Crystal record: Hg5Se3Te2 (Imm2)

The starting structure is that of HgSe (F-43m), with 2/5 of the Se replaced by Te in one ordered arrangement.

r2SCAN: meta-GGA DFT (our DFT code), gave the structure
PBEsol: plane-wave DFT (our DFT code), relaxed for itself
PET-OMAD-S+D3(BJ): machine-learned potential, relaxed for itself

Computing times, on virtual CPUs of a shared AMD EPYC server
Method | k-points | One run
r2SCAN (our DFT code) | 5×5×5 | 2 min on 2 CPUs
r2SCAN (VASP) | 5×5×5 | not given
PBEsol (our DFT code) | 5×5×5 | 2.2 min on 1 CPU
r2SCAN+D4 (our DFT code) | 5×5×5 | 97 s on 1 CPU
HSEsol (our DFT code) | 4×4×4 | 2.6 min on 4 CPUs
HSE06 (VASP) | 3×3×3 | not given
PET-OMAD-S+D3(BJ) | n/a | under 1 s on 1 CPU
One run is the wall time to compute the 10-atom cell from scratch, at fixed geometry with those k-points, plus any analysis of its bands, orbitals and charges, which differs between methods. Semilocal runs correct the energies, forces and stresses of HSEsol (our DFT code) for a coarse k-mesh, and a single run's time leaves them out.

data_Hg5Se3Te2
_symmetry_space_group_name_H-M 'Imm2'
_symmetry_Int_Tables_number 44
_cell_length_a 4.494
_cell_length_b 22.438
_cell_length_c 6.312
_cell_angle_alpha 90
_cell_angle_beta 90
_cell_angle_gamma 90
loop_
_atom_site_label
_atom_site_fract_x
_atom_site_fract_y
_atom_site_fract_z
Se1 0 0.1996 0.7523
Se2 0 0 0.7414
Te1 0 0.3959 0.7518
Hg1 0 0.0973 0.9837
Hg2 0 0.2924 0.0172
Hg3 0.5 0 0.4986

Property | r2SCAN | PBEsol | PET-OMAD-S+D3(BJ)
Formation energy (eV/atom) | −0.224 | −0.176 | −0.090
Volume per atom (Å³) | 31.82 | 31.00 | 29.90
Bulk modulus (GPa) | n/a | 47 | n/a
Shear modulus (GPa) | n/a | 14 | n/a
Debye temperature from elasticity (K) | n/a | 141 | n/a
Highest TO phonon at Γ (cm⁻¹) | n/a | 169 | 183

It has no band gap in r2SCAN. It has none in HSEsol either.

At 0 K, PBEsol finds no imaginary vibration at the zone centre, though PET-OMAD-S+D3(BJ) finds a vibration that is very soft or unstable.